Relaxed structures: ScInN2

One point defect at a time was put into ScInN2: N vacancy; In-on-Sc antisite. The perfect cell has 32 atoms. Its lattice was held, and the atoms relaxed.

A neutral N vacancy in ScInN2 (I41/amd), 32-atom cell, relaxed in PBEsol (Quantum ESPRESSO):
31
Lattice="4.5758 -4.5758 0 4.5758 4.5758 0 0 -4.5758 9.0639" pbc="T T T"
Sc 2.43 2.288 0.017
Sc 6.722 2.288 0.017
N 2.288 0 0.069
N 6.864 0 0.069
N 2.31 -2.288 2.199
N 6.842 -2.288 2.199
In 4.576 -2.288 2.252
Sc 2.288 0 2.272
Sc 6.864 0 2.272
In 4.576 2.288 2.251
N 4.576 -4.616 2.364
N 4.576 0.04 2.364
Sc 4.576 -4.56 4.529
In 2.29 -2.288 4.534
In 6.862 -2.288 4.534
N 2.288 0 4.483
Sc 4.576 -0.015 4.529
N 6.864 0 4.483
N 4.576 -6.864 4.605
N 4.576 -2.288 4.569
Sc 4.576 -6.864 6.702
N 4.576 -4.549 6.7
N 4.576 -0.026 6.7
In 2.288 -4.576 6.813
In 6.864 -4.576 6.813
Sc 4.576 -2.288 6.786
N 2.255 -2.288 6.891
N 6.897 -2.288 6.891
N 4.576 -2.288 8.99
In 4.576 -8.943 9.059
In 4.576 -4.785 9.059

A neutral In-on-Sc antisite in ScInN2 (I41/amd), 32-atom cell, relaxed in PBEsol (Quantum ESPRESSO):
{"group": "I-42m", "cell": {"a": 6.471, "c": 18.128}, "sites": [["In", "2b", 0, 0, 0.5], ["In", "4c", 0, 0.5, 0], ["In", "4e", 0, 0, 0.2491], ["In", "8i", 0.2495, 0.2495, 0.1258], ["N", "4e", 0, 0, 0.1222], ["N", "4e", 0, 0, 0.3752], ["N", "8h", 0, 0.5, 0.1282], ["N", "8i", 0.2463, 0.2463, 0.9979], ["N", "8i", 0.2496, 0.2496, 0.2538], ["Sc", "2a", 0, 0, 0], ["Sc", "4d", 0, 0.5, 0.25], ["Sc", "8i", 0.2495, 0.2495, 0.3746]]}
